Relaxed structures: Ga4AsSb3

In Ga4AsSb3, every Ga atom was replaced by B, Al or In. Each began in the structure of Ga4AsSb3, and the atoms and the lattice relaxed within its symmetry.

Ga4AsSb3 (Amm2), relaxed in PBEsol:
{"group": "Amm2", "cell": {"a": 4.245, "b": 8.491, "c": 12.005}, "sites": [["As", "2a", 0, 0, 0.1247], ["Ga", "2b", 0.5, 0, 0.0085], ["Ga", "2b", 0.5, 0, 0.5001], ["Ga", "4d", 0, 0.2394, 0.2456], ["Sb", "2a", 0, 0, 0.6259], ["Sb", "4e", 0.5, 0.2498, 0.3749]]}

B4AsSb3 (Amm2), relaxed in PBEsol:
{"group": "Amm2", "cell": {"a": 3.616, "b": 7.233, "c": 10.236}, "sites": [["As", "2a", 0, 0, 0.1261], ["B", "2b", 0.5, 0, 0.0098], ["B", "2b", 0.5, 0, 0.5002], ["B", "4d", 0, 0.2385, 0.2447], ["Sb", "2a", 0, 0, 0.6248], ["Sb", "4e", 0.5, 0.2484, 0.3749]]}

In4AsSb3 (Amm2), relaxed in PBEsol:
{"group": "Amm2", "cell": {"a": 4.534, "b": 9.072, "c": 12.827}, "sites": [["As", "2a", 0, 0, 0.1243], ["In", "2b", 0.5, 0, 0.0083], ["In", "2b", 0.5, 0, 0.4999], ["In", "4d", 0, 0.2397, 0.2457], ["Sb", "2a", 0, 0, 0.6262], ["Sb", "4e", 0.5, 0.2493, 0.8749]]}

In4AsSb3 (Amm2), held on the lattice of Ga4AsSb3, relaxed in PBEsol:
{"group": "Amm2", "cell": {"a": 4.251, "b": 8.495, "c": 11.985}, "sites": [["As", "2a", 0, 0, 0.082], ["In", "2b", 0.5, 0, 0.544], ["In", "2b", 0.5, 0, 0.9618], ["In", "4d", 0, 0.1957, 0.2406], ["Sb", "2a", 0, 0, 0.6772], ["Sb", "4e", 0.5, 0.2098, 0.3769]]}
